Relaxed structures: Ba2AuSn3

In Ba2AuSn3, one Au atom in 4 was replaced by Pd or Pt. All runs used one cell of 24 atoms, in which the atoms and the lattice relaxed.

Ba2AuSn3 (Fmmm), relaxed in r2SCAN (our DFT code):
{"group": "Fmmm", "cell": {"a": 9.618, "b": 10.168, "c": 16.607}, "sites": [["Au", "8i", 0, 0, 0.3336], ["Ba", "8f", 0.25, 0.25, 0.25], ["Ba", "8h", 0, 0.2465, 0], ["Sn", "8i", 0, 0, 0.1711], ["Sn", "16n", 0.2425, 0, 0.4146]]}

Ba2AuSn3 (Fmmm), relaxed in PBEsol (our DFT code):
{"group": "Fmmm", "cell": {"a": 9.565, "b": 9.885, "c": 16.471}, "sites": [["Au", "8i", 0, 0, 0.3332], ["Ba", "8f", 0.25, 0.25, 0.25], ["Ba", "8h", 0, 0.2474, 0], ["Sn", "8i", 0, 0, 0.1706], ["Sn", "16n", 0.2424, 0, 0.4144]]}

Ba2AuSn3 (Fmmm), relaxed in HSE06 (our DFT code):
{"group": "Fmmm", "cell": {"a": 9.592, "b": 10.182, "c": 16.58}, "sites": [["Au", "8i", 0, 0, 0.3334], ["Ba", "8f", 0.25, 0.25, 0.25], ["Ba", "8h", 0, 0.2455, 0], ["Sn", "8i", 0, 0, 0.1705], ["Sn", "16n", 0.243, 0, 0.4148]]}

Ba2AuSn3 (Fmmm), relaxed in optB88-vdW (CP2K):
{"group": "Fmmm", "cell": {"a": 9.821, "b": 10.124, "c": 16.895}, "sites": [["Au", "8i", 0, 0, 0.3333], ["Ba", "8f", 0.25, 0.25, 0.25], ["Ba", "8h", 0, 0.2481, 0], ["Sn", "8i", 0, 0, 0.1708], ["Sn", "16n", 0.2423, 0, 0.4144]]}

Pd substituting for Au in Ba2AuSn3 (Fmmm), 1 in 4, relaxed in r2SCAN (our DFT code):
24
Lattice="-9.5836 0 0 0 -5.0672 -8.3051 0 -5.0672 8.3051" pbc="T T T"
Sn -7.132 -5.067 -6.912
Sn -2.452 -5.067 -6.912
Au -4.792 -5.067 -5.555
Sn 0 -5.067 -5.458
Sn -4.792 -5.067 -2.851
Au 0 -5.067 -2.767
Sn -7.255 -5.067 -1.411
Sn -2.329 -5.067 -1.411
Ba -4.792 -7.586 -0.018
Ba 0 -7.627 0.007
Ba -4.792 -2.549 -0.018
Ba 0 -2.508 0.007
Sn -7.238 -5.067 1.421
Sn -2.345 -5.067 1.421
Au 0 -5.067 2.791
Sn -4.792 -5.067 2.895
Ba -7.174 -7.589 4.159
Ba -2.409 -7.589 4.159
Ba -7.174 -2.546 4.159
Ba -2.409 -2.546 4.159
Pd -4.792 -5.067 5.526
Sn 0 -5.067 5.506
Sn -7.064 -5.067 6.857
Sn -2.519 -5.067 6.857

Pd substituting for Au in Ba2AuSn3 (Fmmm), 1 in 4, relaxed in PBEsol (our DFT code):
24
Lattice="-9.5218 0 0 0 -4.9321 -8.2397 0 -4.9321 8.2397" pbc="T T T"
Sn -7.089 -4.932 -6.854
Sn -2.433 -4.932 -6.854
Au -4.761 -4.932 -5.512
Sn 0 -4.932 -5.415
Sn -4.761 -4.932 -2.828
Au 0 -4.932 -2.743
Sn -7.205 -4.932 -1.403
Sn -2.317 -4.932 -1.403
Ba -4.761 -7.394 -0.021
Ba 0 -7.412 0.007
Ba -4.761 -2.47 -0.021
Ba 0 -2.452 0.007
Sn -7.19 -4.932 1.412
Sn -2.332 -4.932 1.412
Au 0 -4.932 2.767
Sn -4.761 -4.932 2.87
Ba -7.126 -7.385 4.127
Ba -2.396 -7.385 4.127
Ba -7.126 -2.479 4.127
Ba -2.396 -2.479 4.127
Pd -4.761 -4.932 5.484
Sn 0 -4.932 5.462
Sn -7.023 -4.932 6.802
Sn -2.499 -4.932 6.802

Pd substituting for Au in Ba2AuSn3 (Fmmm), 1 in 4, relaxed in HSE06 (our DFT code):
24
Lattice="-9.5743 0 0 0 -5.0624 -8.2933 0 -5.0624 8.2933" pbc="T T T"
Sn -7.131 -5.062 -6.905
Sn -2.443 -5.062 -6.905
Au -4.787 -5.062 -5.547
Sn 0 -5.062 -5.458
Sn -4.787 -5.062 -2.837
Au 0 -5.062 -2.765
Sn -7.244 -5.062 -1.405
Sn -2.331 -5.062 -1.405
Ba -4.787 -7.576 -0.025
Ba 0 -7.628 0.008
Ba -4.787 -2.549 -0.025
Ba 0 -2.497 0.008
Sn -7.225 -5.062 1.411
Sn -2.35 -5.062 1.411
Au 0 -5.062 2.788
Sn -4.787 -5.062 2.875
Ba -7.162 -7.576 4.156
Ba -2.412 -7.576 4.156
Ba -7.162 -2.549 4.156
Ba -2.412 -2.549 4.156
Pd -4.787 -5.062 5.516
Sn 0 -5.062 5.512
Sn -7.065 -5.062 6.855
Sn -2.509 -5.062 6.855

Pd substituting for Au in Ba2AuSn3 (Fmmm), 1 in 4, relaxed in optB88-vdW (CP2K):
24
Lattice="-9.7889 0 0 0 -5.0473 -8.4592 0 -5.0473 8.4592" pbc="T T T"
Sn -7.288 -5.047 -7.038
Sn -2.501 -5.047 -7.038
Au -4.894 -5.047 -5.665
Sn 0 -5.047 -5.558
Sn -4.894 -5.047 -2.908
Au 0 -5.047 -2.812
Sn -7.407 -5.047 -1.441
Sn -2.382 -5.047 -1.441
Ba -4.894 -7.567 -0.014
Ba 0 -7.579 0.007
Ba -4.894 -2.528 -0.014
Ba 0 -2.516 0.007
Sn -7.393 -5.047 1.452
Sn -2.396 -5.047 1.452
Au 0 -5.047 2.844
Sn -4.894 -5.047 2.952
Ba -7.333 -7.563 4.234
Ba -2.456 -7.563 4.234
Ba -7.333 -2.531 4.234
Ba -2.456 -2.531 4.234
Pd -4.894 -5.047 5.63
Sn 0 -5.047 5.613
Sn -7.215 -5.047 6.979
Sn -2.574 -5.047 6.979

Pt substituting for Au in Ba2AuSn3 (Fmmm), 1 in 4, relaxed in r2SCAN (our DFT code):
24
Lattice="-9.5752 0 0 0 -5.0719 -8.3014 0 -5.0719 8.3014" pbc="T T T"
Sn -7.118 -5.072 -6.906
Sn -2.458 -5.072 -6.906
Au -4.788 -5.072 -5.547
Sn 0 -5.072 -5.458
Sn -4.788 -5.072 -2.848
Au 0 -5.072 -2.768
Sn -7.249 -5.072 -1.411
Sn -2.326 -5.072 -1.411
Ba -4.788 -7.598 -0.039
Ba 0 -7.632 0.008
Ba -4.788 -2.546 -0.039
Ba 0 -2.512 0.008
Sn -7.234 -5.072 1.425
Sn -2.341 -5.072 1.425
Au 0 -5.072 2.787
Sn -4.788 -5.072 2.9
Ba -7.154 -7.59 4.167
Ba -2.421 -7.59 4.167
Ba -7.154 -2.554 4.167
Ba -2.421 -2.554 4.167
Pt -4.788 -5.072 5.518
Sn 0 -5.072 5.492
Sn -7.049 -5.072 6.852
Sn -2.526 -5.072 6.852

Pt substituting for Au in Ba2AuSn3 (Fmmm), 1 in 4, relaxed in PBEsol (our DFT code):
24
Lattice="-9.5161 0 0 0 -4.9369 -8.2362 0 -4.9369 8.2362" pbc="T T T"
Sn -7.079 -4.937 -6.845
Sn -2.437 -4.937 -6.845
Au -4.758 -4.937 -5.506
Sn 0 -4.937 -5.412
Sn -4.758 -4.937 -2.826
Au 0 -4.937 -2.741
Sn -7.201 -4.937 -1.403
Sn -2.315 -4.937 -1.403
Ba -4.758 -7.408 -0.042
Ba 0 -7.42 0.006
Ba -4.758 -2.466 -0.042
Ba 0 -2.454 0.006
Sn -7.189 -4.937 1.413
Sn -2.327 -4.937 1.413
Au 0 -4.937 2.763
Sn -4.758 -4.937 2.866
Ba -7.105 -7.384 4.136
Ba -2.411 -7.384 4.136
Ba -7.105 -2.49 4.136
Ba -2.411 -2.49 4.136
Sn 0 -4.937 5.449
Pt -4.758 -4.937 5.476
Sn -7.016 -4.937 6.8
Sn -2.5 -4.937 6.8

Pt substituting for Au in Ba2AuSn3 (Fmmm), 1 in 4, relaxed in HSE06 (our DFT code):
24
Lattice="-9.5563 0 0 0 -5.0725 -8.2836 0 -5.0725 8.2836" pbc="T T T"
Sn -7.109 -5.073 -6.896
Sn -2.447 -5.073 -6.896
Au -4.778 -5.073 -5.536
Sn 0 -5.073 -5.455
Sn -4.778 -5.073 -2.834
Au 0 -5.073 -2.764
Sn -7.23 -5.073 -1.403
Sn -2.327 -5.073 -1.403
Ba -4.778 -7.594 -0.044
Ba 0 -7.642 0.008
Ba -4.778 -2.551 -0.044
Ba 0 -2.503 0.008
Sn -7.212 -5.073 1.416
Sn -2.344 -5.073 1.416
Au 0 -5.073 2.783
Sn -4.778 -5.073 2.883
Ba -7.136 -7.586 4.161
Ba -2.42 -7.586 4.161
Ba -7.136 -2.559 4.161
Ba -2.42 -2.559 4.161
Pt -4.778 -5.073 5.504
Sn 0 -5.073 5.494
Sn -7.04 -5.073 6.842
Sn -2.516 -5.073 6.842

Pt substituting for Au in Ba2AuSn3 (Fmmm), 1 in 4, relaxed in optB88-vdW (CP2K):
24
Lattice="-9.7774 0 0 0 -5.0557 -8.4491 0 -5.0557 8.4491" pbc="T T T"
Sn -7.273 -5.056 -7.023
Sn -2.504 -5.056 -7.023
Au -4.889 -5.056 -5.655
Sn 0 -5.056 -5.55
Sn -4.889 -5.056 -2.903
Au 0 -5.056 -2.809
Sn -7.398 -5.056 -1.44
Sn -2.379 -5.056 -1.44
Ba -4.889 -7.588 -0.043
Ba 0 -7.591 0.006
Ba -4.889 -2.523 -0.043
Ba 0 -2.521 0.006
Sn -7.387 -5.056 1.454
Sn -2.391 -5.056 1.454
Au 0 -5.056 2.835
Sn -4.889 -5.056 2.947
Ba -7.303 -7.566 4.242
Ba -2.475 -7.566 4.242
Ba -7.303 -2.545 4.242
Ba -2.475 -2.545 4.242
Pt -4.889 -5.056 5.62
Sn 0 -5.056 5.59
Sn -7.203 -5.056 6.972
Sn -2.574 -5.056 6.972
